Tetragonal Mn4CoPd15 from first principles

This crystal was derived from Mn4CoNi15 (P4/mmm) by replacing Ni by Pd.

Quantum ESPRESSO relaxed the cell in PBEsol, with GBRV 1.5 ultrasoft PBEsol pseudopotentials, cutoffs of 45 Ry for the orbitals and 360 Ry for the density, and Gaussian smearing of 0.1 eV. That geometry also served for r2SCAN (VASP). A copy was also relaxed with the machine-learned potential MACE-MPA-0.

Computing times, on virtual CPUs of a shared Intel Xeon server
Method | k-points | One run
PBEsol (Quantum ESPRESSO) | 8×8×2 | 28 min on 16 CPUs
r2SCAN (VASP) | 8×8×2 | not given
MACE-MPA-0 | n/a | under 1 s on 1 CPU
One run is the wall time to compute the 20-atom cell from scratch, at fixed geometry with those k-points, plus any analysis of its bands, orbitals and charges, which differs between methods.

The formation energy's elemental references include antiferromagnetic fcc Mn. The spins were started parallel, and another order may lie lower.

Property | Method and value
Formation energy (eV/atom) | PBEsol gives −0.147, MACE-MPA-0 gives −0.192
Spin moment per atom (μB) | PBEsol gives 1.08, r2SCAN gives 1.17
Volume per atom (Å³) | PBEsol gives 14.23, MACE-MPA-0 gives 15.25
Bulk modulus (GPa) | MACE-MPA-0 gives 144

It has no band gap in PBEsol, and the states at the Fermi level are mainly Pd d.

At 0 K, MACE-MPA-0 finds no imaginary vibration in a supercell of 80 atoms.

The crystal is tetragonal (P4/mmm). Its primitive cell in extended XYZ format, in Å:
20
Lattice="3.845 0 0 0 3.845 0 0 0 19.2524" pbc="T T T"
Mn 0 0 3.836
Mn 0 0 15.416
Mn 0 0 7.692
Mn 0 0 11.56
Co 0 0 0
Pd 1.922 1.922 0
Pd 0 1.922 9.626
Pd 1.922 0 9.626
Pd 1.922 1.922 3.811
Pd 1.922 1.922 15.442
Pd 1.922 1.922 7.69
Pd 1.922 1.922 11.562
Pd 0 1.922 1.871
Pd 0 1.922 17.382
Pd 1.922 0 1.871
Pd 1.922 0 17.382
Pd 0 1.922 5.753
Pd 0 1.922 13.499
Pd 1.922 0 5.753
Pd 1.922 0 13.499